Relaxed structures: Pd2Si3

A uniaxial stress strained Pd2Si3 along [0001]. Positive strain is tensile. The atoms and the rest of the lattice relaxed, so that the only stress is the imposed one.

Pd2Si3 (P63/mmc), -1.2% uniaxial strain along [0001], relaxed in r2SCAN (our DFT code):
{"group": "P6_3/mmc", "cell": {"a": 3.875, "c": 12.05}, "sites": [["Pd", "4f", "1/3", "2/3", 0.1404], ["Si", "2b", 0, 0, 0.25], ["Si", "4f", "1/3", "2/3", 0.56]]}

Pd2Si3 (P63/mmc), -1.2% uniaxial strain along [0001], relaxed in PBEsol (our DFT code):
{"group": "P6_3/mmc", "cell": {"a": 3.87, "c": 11.946}, "sites": [["Pd", "4f", "1/3", "2/3", 0.1402], ["Si", "2b", 0, 0, 0.25], ["Si", "4f", "1/3", "2/3", 0.5623]]}

Pd2Si3 (P63/mmc), -1.2% uniaxial strain along [0001], relaxed in LDA (GPAW):
{"group": "P6_3/mmc", "cell": {"a": 3.851, "c": 11.86}, "sites": [["Pd", "4f", "1/3", "2/3", 0.1402], ["Si", "2b", 0, 0, 0.25], ["Si", "4f", "1/3", "2/3", 0.5628]]}

Pd2Si3 (P63/mmc), -1.2% uniaxial strain along [0001], relaxed in r2SCAN+rVV10 (VASP):
{"group": "P6_3/mmc", "cell": {"a": 3.869, "c": 12.033}, "sites": [["Pd", "4f", "1/3", "2/3", 0.1404], ["Si", "2b", 0, 0, 0.25], ["Si", "4f", "1/3", "2/3", 0.5602]]}

Pd2Si3 (P63/mmc), -1.2% uniaxial strain along [0001], relaxed in rev-vdW-DF2 (CP2K):
{"group": "P6_3/mmc", "cell": {"a": 3.911, "c": 12.112}, "sites": [["Pd", "4f", "1/3", "2/3", 0.1401], ["Si", "2b", 0, 0, 0.25], ["Si", "4f", "1/3", "2/3", 0.5621]]}

Pd2Si3 (P63/mmc), +1.2% uniaxial strain along [0001], relaxed in r2SCAN (our DFT code):
{"group": "P6_3/mmc", "cell": {"a": 3.844, "c": 12.343}, "sites": [["Pd", "4f", "1/3", "2/3", 0.1418], ["Si", "2b", 0, 0, 0.25], ["Si", "4f", "1/3", "2/3", 0.5559]]}

Pd2Si3 (P63/mmc), +1.2% uniaxial strain along [0001], relaxed in PBEsol (our DFT code):
{"group": "P6_3/mmc", "cell": {"a": 3.84, "c": 12.236}, "sites": [["Pd", "4f", "1/3", "2/3", 0.1413], ["Si", "2b", 0, 0, 0.25], ["Si", "4f", "1/3", "2/3", 0.5591]]}

Pd2Si3 (P63/mmc), +1.2% uniaxial strain along [0001], relaxed in LDA (GPAW):
{"group": "P6_3/mmc", "cell": {"a": 3.821, "c": 12.149}, "sites": [["Pd", "4f", "1/3", "2/3", 0.1413], ["Si", "2b", 0, 0, 0.25], ["Si", "4f", "1/3", "2/3", 0.5596]]}

Pd2Si3 (P63/mmc), +1.2% uniaxial strain along [0001], relaxed in r2SCAN+rVV10 (VASP):
{"group": "P6_3/mmc", "cell": {"a": 3.838, "c": 12.325}, "sites": [["Pd", "4f", "1/3", "2/3", 0.1418], ["Si", "2b", 0, 0, 0.25], ["Si", "4f", "1/3", "2/3", 0.5562]]}

Pd2Si3 (P63/mmc), +1.2% uniaxial strain along [0001], relaxed in rev-vdW-DF2 (CP2K):
{"group": "P6_3/mmc", "cell": {"a": 3.88, "c": 12.406}, "sites": [["Pd", "4f", "1/3", "2/3", 0.1414], ["Si", "2b", 0, 0, 0.25], ["Si", "4f", "1/3", "2/3", 0.5587]]}

Pd2Si3 (P63/mmc), +2.4% uniaxial strain along [0001], relaxed in r2SCAN (our DFT code):
{"group": "P6_3/mmc", "cell": {"a": 3.828, "c": 12.489}, "sites": [["Pd", "4f", "1/3", "2/3", 0.1427], ["Si", "2b", 0, 0, 0.25], ["Si", "4f", "1/3", "2/3", 0.5537]]}

Pd2Si3 (P63/mmc), +2.4% uniaxial strain along [0001], relaxed in PBEsol (our DFT code):
{"group": "P6_3/mmc", "cell": {"a": 3.823, "c": 12.381}, "sites": [["Pd", "4f", "1/3", "2/3", 0.1421], ["Si", "2b", 0, 0, 0.25], ["Si", "4f", "1/3", "2/3", 0.5572]]}

Pd2Si3 (P63/mmc), +2.4% uniaxial strain along [0001], relaxed in LDA (GPAW):
{"group": "P6_3/mmc", "cell": {"a": 3.806, "c": 12.293}, "sites": [["Pd", "4f", "1/3", "2/3", 0.1419], ["Si", "2b", 0, 0, 0.25], ["Si", "4f", "1/3", "2/3", 0.558]]}

Pd2Si3 (P63/mmc), +2.4% uniaxial strain along [0001], relaxed in r2SCAN+rVV10 (VASP):
{"group": "P6_3/mmc", "cell": {"a": 3.821, "c": 12.471}, "sites": [["Pd", "4f", "1/3", "2/3", 0.1427], ["Si", "2b", 0, 0, 0.25], ["Si", "4f", "1/3", "2/3", 0.5539]]}

Pd2Si3 (P63/mmc), +2.4% uniaxial strain along [0001], relaxed in rev-vdW-DF2 (CP2K):
{"group": "P6_3/mmc", "cell": {"a": 3.863, "c": 12.553}, "sites": [["Pd", "4f", "1/3", "2/3", 0.1422], ["Si", "2b", 0, 0, 0.25], ["Si", "4f", "1/3", "2/3", 0.5566]]}

Pd2Si3 (P63/mmc), +2.4% uniaxial strain along [0001], other dimensions held, relaxed in r2SCAN (our DFT code):
{"group": "P6_3/mmc", "cell": {"a": 3.86, "c": 12.489}, "sites": [["Pd", "4f", "1/3", "2/3", 0.1422], ["Si", "2b", 0, 0, 0.25], ["Si", "4f", "1/3", "2/3", 0.5545]]}

Pd2Si3 (P63/mmc), +2.4% uniaxial strain along [0001], other dimensions held, relaxed in PBEsol (our DFT code):
{"group": "P6_3/mmc", "cell": {"a": 3.855, "c": 12.381}, "sites": [["Pd", "4f", "1/3", "2/3", 0.1416], ["Si", "2b", 0, 0, 0.25], ["Si", "4f", "1/3", "2/3", 0.5583]]}

Pd2Si3 (P63/mmc), +2.4% uniaxial strain along [0001], other dimensions held, relaxed in LDA (GPAW):
{"group": "P6_3/mmc", "cell": {"a": 3.837, "c": 12.293}, "sites": [["Pd", "4f", "1/3", "2/3", 0.1415], ["Si", "2b", 0, 0, 0.25], ["Si", "4f", "1/3", "2/3", 0.5588]]}

Pd2Si3 (P63/mmc), +2.4% uniaxial strain along [0001], other dimensions held, relaxed in r2SCAN+rVV10 (VASP):
{"group": "P6_3/mmc", "cell": {"a": 3.854, "c": 12.471}, "sites": [["Pd", "4f", "1/3", "2/3", 0.1422], ["Si", "2b", 0, 0, 0.25], ["Si", "4f", "1/3", "2/3", 0.5548]]}

Pd2Si3 (P63/mmc), +2.4% uniaxial strain along [0001], other dimensions held, relaxed in rev-vdW-DF2 (CP2K):
{"group": "P6_3/mmc", "cell": {"a": 3.895, "c": 12.553}, "sites": [["Pd", "4f", "1/3", "2/3", 0.1416], ["Si", "2b", 0, 0, 0.25], ["Si", "4f", "1/3", "2/3", 0.5578]]}
